ReCoSi2 (P21)

The starting structure is that of CoSi (P2_13), with 1/2 of the Co replaced by Re in one ordered arrangement.

PBEsol: plane-wave DFT (VASP), gave the structure
MACE-MPA-0: machine-learned potential, relaxed for itself

Computing times, on virtual CPUs of a shared server
Method | k-points | One run
PBEsol (VASP) | 8×8×8 | 2 min on 2 CPUs
MACE-MPA-0 | n/a | under 1 s on 1 CPU
One run is the wall time to compute the 8-atom cell from scratch, at fixed geometry with those k-points, plus any analysis of its bands, orbitals and charges, which differs between methods.

The density of states is a broadened average over interpolated bands, and can be 20% or more from the value at the Fermi level itself. The properties listed below are for a state with no moment on Co.

Formation energy (eV/atom): PBEsol gives −0.475, MACE-MPA-0 gives −0.398
Volume per atom (Å³): PBEsol gives 12.30, MACE-MPA-0 gives 12.41
Bulk modulus (GPa): MACE-MPA-0 gives 234
Density of states at E_F (states/eV per atom): PBEsol gives 0.41

It has no band gap in PBEsol, and the states at the Fermi level are mainly Co d and Re d.

At 0 K, MACE-MPA-0 finds no imaginary vibration in a supercell of 64 atoms.

The crystal is monoclinic (P21). Its primitive cell in extended XYZ format, in Å:
8
Lattice="4.6431 0 0.0209 0 4.5524 0 0.0208 0 4.6563" pbc="T T T"
Si 0.395 3.843 3.153
Si 1.881 2.997 0.618
Si 4.269 1.566 1.524
Si 2.782 0.721 4.059
Co 0.524 1.654 4.03
Co 4.14 3.93 0.647
Re 1.826 0.611 1.751
Re 2.838 2.888 2.926